Cubic Zn6SnSiNF from first principles

Zn6SnSiNF was built from Ca6Sn2NF (Fm-3m) by replacing 50% of the Sn by Si in an ordered pattern, then replacing Ca by Zn.

r2SCAN: meta-GGA DFT, gave the structure
HSE06: hybrid DFT, relaxed for itself
PBEsol: plane-wave DFT, relaxed for itself

Computing times, on virtual CPUs of a shared AMD EPYC server
Method | k-points | One run
r2SCAN | 6×6×6 | 34 s on 1 CPU
PBEsol | 6×6×6 | 24 s on 1 CPU
r2SCAN+SOC | 6×6×6 | 75 s on 1 CPU
HSE06 | 6×6×6 | 67 s on 6 CPUs
One run is the wall time to compute the 10-atom cell from scratch, at fixed geometry with those k-points, plus any analysis of its bands, orbitals and charges, which differs between methods.

A machine-learned potential finds that this structure, once disturbed, distorts and gains at least 293 meV per atom. HSE06 tends to make a metal's bands too wide and its moments too large, so a GGA is often nearer to measurement. The density of states is a broadened average over interpolated bands, and can be 20% or more from the value at the Fermi level itself.

data_Zn6SnSiNF
_symmetry_space_group_name_H-M 'F-43m'
_symmetry_Int_Tables_number 216
_cell_length_a 8.505
_cell_length_b 8.505
_cell_length_c 8.505
_cell_angle_alpha 90
_cell_angle_beta 90
_cell_angle_gamma 90
loop_
_atom_site_label
_atom_site_fract_x
_atom_site_fract_y
_atom_site_fract_z
N1 0 0 0
F1 0 0 0.5
Zn1 0 0 0.2424
Si1 0.25 0.25 0.75
Sn1 0.25 0.25 0.25

Property | r2SCAN | HSE06 | PBEsol
Formation energy (eV/atom) | 0.162 | 0.168 | 0.162
Volume per atom (Å³) | 15.38 | 15.67 | 15.22
Density of states at E_F (states/eV per atom) | 0.25 | 0.21 | 0.30
Highest phonon at Γ (cm⁻¹) | n/a | 386 | 369

It has no band gap in r2SCAN, and the states at the Fermi level are mainly Zn s, Si p and Sn p. It has none in HSE06 either. With 8×8×8 k-points in place of 6×6×6, r2SCAN gives a density of states at E_F of 0.28 states/eV per atom.

At 0 K, r2SCAN finds a vibration that is very soft or unstable. In r2SCAN it is unstable against its elements.